Relaxed structures: LiOs2CuO6

In LiOs2CuO6, one Cu atom in 4 was replaced by Fe, Ni or Sn. All runs used one cell of 40 atoms, in which the atoms and the lattice relaxed.

Ni substituting for Cu in LiOs2CuO6 (R32), 1 in 4, relaxed in PBE (VASP):
{"group": "R3", "cell": {"a": 10.284, "c": 13.528}, "sites": [["Cu", "9b", 0.1677, 0.8294, 0.3244], ["Li", "3a", 0, 0, 0.5288], ["Li", "9b", 0.0005, 0.5023, 0.5234], ["Ni", "3a", 0, 0, 0.0515], ["O", "9b", 0, 0.3175, 0.4981], ["O", "9b", 0.0102, 0.6927, 0.9914], ["O", "9b", 0.0124, 0.8551, 0.1551], ["O", "9b", 0.0239, 0.1683, 0.6614], ["O", "9b", 0.1478, 0.6676, 0.1635], ["O", "9b", 0.1538, 0.486, 0.6625], ["O", "9b", 0.1653, 0.1471, 0.8278], ["O", "9b", 0.1664, 0.0157, 0.3307], ["Os", "3a", 0, 0, 0.2504], ["Os", "3a", 0, 0, 0.7486], ["Os", "9b", 0.1644, 0.3356, 0.0813], ["Os", "9b", 0.1671, 0.8286, 0.5772]]}

Sn substituting for Cu in LiOs2CuO6 (R32), 1 in 4, relaxed in PBE (VASP):
{"group": "R32", "cell": {"a": 10.488, "c": 13.293}, "sites": [["Cu", "9d", 0, 0.4981, 0], ["Li", "3b", 0, 0, 0.5], ["Li", "9e", 0, 0.4992, 0.5], ["O", "9d", 0, 0.198, 0], ["O", "9d", 0, 0.683, 0], ["O", "9e", 0, 0.3118, 0.5], ["O", "9e", 0, 0.8171, 0.5], ["O", "18f", 0.0165, 0.8561, 0.1544], ["O", "18f", 0.0166, 0.1616, 0.6683], ["Os", "6c", 0, 0, 0.2463], ["Os", "18f", 0.0089, 0.5048, 0.2484], ["Sn", "3a", 0, 0, 0]]}
